Relaxed structures: SiO2

The crystal structure of SiO2 was changed from C2/c to P6222, rutile, P41212 or anatase. The composition was held, and the atoms and the lattice relaxed within each structure's symmetry.

SiO2 (C2/c), relaxed in LDA (SIESTA) (doubtful: it relaxed to a cell whose proportions differ from the given one's by over 8%):
{"group": "C2/c", "cell": {"a": 8.771, "b": 4.498, "c": 8.301, "beta": 116.96}, "sites": [["O", "4c", 0.25, 0.25, 0], ["O", "4e", 0, 0.0717, 0.25], ["O", "8f", 0.1799, 0.3024, 0.6594], ["Si", "8f", 0.1877, 0.0713, 0.814]]}
